Relaxed structures: MgTiO3

In MgTiO3, every Ti atom was replaced by Sn or Hf. Each began in the structure of MgTiO3, and the atoms and the lattice relaxed within its symmetry.

MgTiO3 (R3m), unstable to distortion according to a learned potential, relaxed in PBE (VASP):
{"group": "R3m", "cell": {"a": 5.435, "c": 7.074}, "sites": [["Mg", "3a", 0, 0, 0.0984], ["O", "9b", 0.0127, 0.5063, 0.9565], ["Ti", "3a", 0, 0, 0.5032]]}

MgTiO3 (R3m), unstable to distortion according to a learned potential, relaxed in r2SCAN (VASP):
{"group": "R3m", "cell": {"a": 5.394, "c": 6.989}, "sites": [["Mg", "3a", 0, 0, 0.0966], ["O", "9b", 0.0139, 0.5069, 0.9576], ["Ti", "3a", 0, 0, 0.5016]]}

MgSnO3 (R3m), unstable to distortion according to a learned potential, relaxed in PBE (VASP):
{"group": "R3m", "cell": {"a": 5.714, "c": 7.365}, "sites": [["Mg", "3a", 0, 0, 0.1101], ["O", "9b", 0.0248, 0.5124, 0.9558], ["Sn", "3a", 0, 0, 0.4938]]}

MgSnO3 (R3m), unstable to distortion according to a learned potential, relaxed in r2SCAN (VASP):
{"group": "R3m", "cell": {"a": 5.637, "c": 7.248}, "sites": [["Mg", "3a", 0, 0, 0.1073], ["O", "9b", 0.0238, 0.5119, 0.9571], ["Sn", "3a", 0, 0, 0.4924]]}

MgHfO3 (R3m), unstable to distortion according to a learned potential, relaxed in r2SCAN (VASP):
{"group": "R3m", "cell": {"a": 5.681, "c": 7.385}, "sites": [["Hf", "3a", 0, 0, 0.4946], ["Mg", "3a", 0, 0, 0.1139], ["O", "9b", 0.0221, 0.5111, 0.9542]]}

MgHfO3 (R3m), held on the lattice of MgTiO3, relaxed in PBE (VASP):
{"group": "R3m", "cell": {"a": 5.435, "c": 7.074}, "sites": [["Hf", "3a", 0, 0, 0.4992], ["Mg", "3a", 0, 0, 0.094], ["O", "9b", 0.0272, 0.5136, 0.9593]]}

MgHfO3 (R3m), held on the lattice of MgTiO3, relaxed in r2SCAN (VASP):
{"group": "R3m", "cell": {"a": 5.393, "c": 6.989}, "sites": [["Hf", "3a", 0, 0, 0.5], ["Mg", "3a", 0, 0, 0.093], ["O", "9b", 0.0279, 0.514, 0.9594]]}
